Relaxed structures: TaIr3

Films of TaIr3 with (111) faces were cut to different thicknesses. Each has the bulk's composition, and bare surfaces. The in-plane lattice was held at the bulk's, and all atoms relaxed.

The (111) surface of TaIr3 (Pm-3m), 4.5 Å film, relaxed in PBE:
8
Lattice="5.5479 0 0 -2.7739 4.8046 0 0 0 15.2649" pbc="T T F"
Ir 1.343 0.775 6.571
Ir 4.205 0.775 6.571
Ta 0 3.203 6.599
Ir 2.774 3.254 6.571
Ta 0 0 8.666
Ir -1.343 2.428 8.694
Ir 1.343 2.428 8.694
Ir 0 4.753 8.694

The (111) surface of TaIr3 (Pm-3m), 6.8 Å film, relaxed in PBE:
12
Lattice="5.5479 0 0 -2.7739 4.8046 0 0 0 17.5298" pbc="T T F"
Ir 1.354 0.782 6.569
Ir 4.194 0.782 6.569
Ta 0 3.203 6.567
Ir 2.774 3.241 6.569
Ta 0 0 8.765
Ir 2.774 0 8.765
Ir -1.387 2.402 8.765
Ir 1.387 2.402 8.765
Ir 0 1.564 10.961
Ta 2.774 1.602 10.963
Ir -1.42 4.023 10.961
Ir 1.42 4.023 10.961

The (111) surface of TaIr3 (Pm-3m), 9.1 Å film, relaxed in PBE:
16
Lattice="5.5479 0 0 -2.7739 4.8046 0 0 0 19.7947" pbc="T T F"
Ir 1.365 0.788 6.552
Ir 4.183 0.788 6.552
Ta 0 3.203 6.602
Ir 2.774 3.228 6.552
Ta 0 0 8.667
Ir -1.38 2.406 8.776
Ir 1.38 2.406 8.776
Ir 0 4.797 8.776
Ir 0 1.609 11.019
Ir -1.38 4 11.019
Ir 1.38 4 11.019
Ta 2.774 1.602 11.128
Ir 1.409 0.813 13.243
Ir 4.139 0.813 13.243
Ta 0 3.203 13.192
Ir 2.774 3.178 13.243
